Relaxed structures: LaHg

In LaHg, every La atom was replaced by Ca, Y or Lu. Each began in the structure of LaHg, and the atoms and the lattice relaxed within its symmetry.

LaHg (Pm-3m), relaxed in RPBE (GPAW):
{"group": "Pm-3m", "cell": {"a": 3.975}, "sites": [["Hg", "1a", 0, 0, 0], ["La", "1b", 0.5, 0.5, 0.5]]}

CaHg (Pm-3m), relaxed in RPBE (GPAW):
{"group": "Pm-3m", "cell": {"a": 3.877}, "sites": [["Ca", "1b", 0.5, 0.5, 0.5], ["Hg", "1a", 0, 0, 0]]}

YHg (Pm-3m), relaxed in RPBE (GPAW):
{"group": "Pm-3m", "cell": {"a": 3.77}, "sites": [["Hg", "1a", 0, 0, 0], ["Y", "1b", 0.5, 0.5, 0.5]]}

LuHg (Pm-3m), relaxed in RPBE (GPAW):
{"group": "Pm-3m", "cell": {"a": 3.703}, "sites": [["Hg", "1a", 0, 0, 0], ["Lu", "1b", 0.5, 0.5, 0.5]]}

LuHg (Pm-3m), held on the lattice of LaHg, relaxed in PBEsol (VASP):
{"group": "Pm-3m", "cell": {"a": 3.841}, "sites": [["Hg", "1a", 0, 0, 0], ["Lu", "1b", 0.5, 0.5, 0.5]]}

LuHg (Pm-3m), held on the lattice of LaHg, relaxed in RPBE (GPAW):
{"group": "Pm-3m", "cell": {"a": 3.975}, "sites": [["Hg", "1a", 0, 0, 0], ["Lu", "1b", 0.5, 0.5, 0.5]]}

LuHg (Pm-3m), held on the lattice of LaHg, relaxed in r2SCAN (VASP):
{"group": "Pm-3m", "cell": {"a": 3.901}, "sites": [["Hg", "1a", 0, 0, 0], ["Lu", "1b", 0.5, 0.5, 0.5]]}
